Relaxed structures: Zr6RhSb2

One point defect at a time was put into Zr6RhSb2: Rh-on-Sb antisite; H interstitial. The perfect cell has 27 atoms. Its lattice was held, and the atoms relaxed.

Zr6RhSb2 (P31m), relaxed in r2SCAN:
{"group": "P31m", "cell": {"a": 7.87, "c": 3.656}, "sites": [["Rh", "1a", 0, 0, 0.9998], ["Sb", "2b", "1/3", "2/3", 0.5], ["Zr", "3c", 0, 0.2481, 0.4999], ["Zr", "3c", 0, 0.5939, 0.0001]]}

Zr6RhSb2 (P31m), relaxed in PBEsol:
{"group": "P31m", "cell": {"a": 7.798, "c": 3.606}, "sites": [["Rh", "1a", 0, 0, 0.0003], ["Sb", "2b", "1/3", "2/3", 0.5], ["Zr", "3c", 0, 0.2497, 0.5001], ["Zr", "3c", 0, 0.5944, 0.9999]]}

A neutral Rh-on-Sb antisite in Zr6RhSb2 (P31m), 27-atom cell, relaxed in r2SCAN:
{"group": "R3", "cell": {"a": 13.632, "c": 10.967}, "sites": [["Rh", "3a", 0, 0, 0.4417], ["Rh", "9b", 0.0038, 0.3343, 0.3357], ["Sb", "3a", 0, 0, 0.1823], ["Sb", "3a", 0, 0, 0.8341], ["Sb", "9b", 0.0013, 0.6719, 0.8348], ["Zr", "9b", 0.0599, 0.869, 0.659], ["Zr", "9b", 0.0618, 0.8654, 0.0086], ["Zr", "9b", 0.0682, 0.8581, 0.3373], ["Zr", "9b", 0.1633, 0.415, 0.8348], ["Zr", "9b", 0.165, 0.4178, 0.5045], ["Zr", "9b", 0.1702, 0.424, 0.1659]]}

A neutral Rh-on-Sb antisite in Zr6RhSb2 (P31m), 27-atom cell, relaxed in PBEsol:
{"group": "R3", "cell": {"a": 13.506, "c": 10.819}, "sites": [["Rh", "3a", 0, 0, 0.4426], ["Rh", "9b", 0.0038, 0.334, 0.3357], ["Sb", "3a", 0, 0, 0.1821], ["Sb", "3a", 0, 0, 0.8353], ["Sb", "9b", 0.001, 0.6717, 0.8347], ["Zr", "9b", 0.0599, 0.8694, 0.66], ["Zr", "9b", 0.0623, 0.8654, 0.0081], ["Zr", "9b", 0.0688, 0.8583, 0.3361], ["Zr", "9b", 0.1644, 0.4157, 0.8347], ["Zr", "9b", 0.1657, 0.4181, 0.5046], ["Zr", "9b", 0.1722, 0.4256, 0.166]]}

A neutral H interstitial in Zr6RhSb2 (P31m), 27-atom cell, relaxed in r2SCAN:
28
Lattice="-3.9352 6.8159 3.6555 -3.9352 -6.8159 3.6555 7.8703 0 3.6555" pbc="T T T"
Zr -1.026 -1.789 1.828
Zr 1.877 -0.081 1.81
Zr -1.026 1.627 1.828
Zr -2.4 -4.115 3.649
Zr 1.526 -2.856 3.649
Zr 1.526 2.694 3.649
Zr -2.4 3.953 3.649
Zr -3.247 -0.081 3.658
Rh -0.029 -0.081 3.678
Zr 4.613 -0.081 3.651
Sb -0.07 -4.627 5.483
Sb 3.845 -2.371 5.484
Sb -3.994 -2.344 5.483
Zr -1.033 -1.77 5.486
Zr 1.898 -0.081 5.49
H 5.639 -0.081 5.483
Zr -1.033 1.608 5.486
Sb -3.994 2.182 5.483
Sb 3.845 2.208 5.484
Sb -0.07 4.465 5.483
Zr 2.891 5.047 5.48
Zr 1.529 -2.862 7.323
Zr -3.26 -0.081 7.312
Rh -0.058 -0.081 7.314
Zr 1.529 2.7 7.323
Rh 3.888 6.735 7.289
Zr -1.044 1.607 9.136
Zr 1.883 -0.081 9.152

A neutral H interstitial in Zr6RhSb2 (P31m), 27-atom cell, relaxed in PBEsol:
28
Lattice="-3.8989 6.7531 3.6063 -3.8989 -6.7531 3.6063 7.7979 0 3.6063" pbc="T T T"
Zr -1.023 -1.784 1.802
Zr 1.875 -0.08 1.785
Zr -1.023 1.623 1.802
Zr -2.38 -4.081 3.601
Zr 1.511 -2.825 3.601
Zr -3.217 -0.08 3.613
Rh -0.031 -0.08 3.625
Zr 4.572 -0.08 3.597
Zr 1.511 2.664 3.601
Zr -2.38 3.92 3.601
Sb -0.069 -4.582 5.409
Sb -3.958 -2.324 5.41
Sb 3.814 -2.345 5.41
Zr -1.03 -1.763 5.412
Zr 1.89 -0.08 5.414
H 5.59 -0.08 5.409
Zr -1.03 1.602 5.412
Sb -3.958 2.163 5.41
Sb 3.814 2.184 5.41
Sb -0.069 4.421 5.409
Zr 2.858 4.989 5.406
Zr 1.513 -2.829 7.222
Zr -3.228 -0.08 7.214
Rh -0.055 -0.08 7.218
Zr 1.513 2.668 7.222
Rh 3.849 6.673 7.193
Zr 1.878 -0.08 9.031
Zr -1.041 1.604 9.013
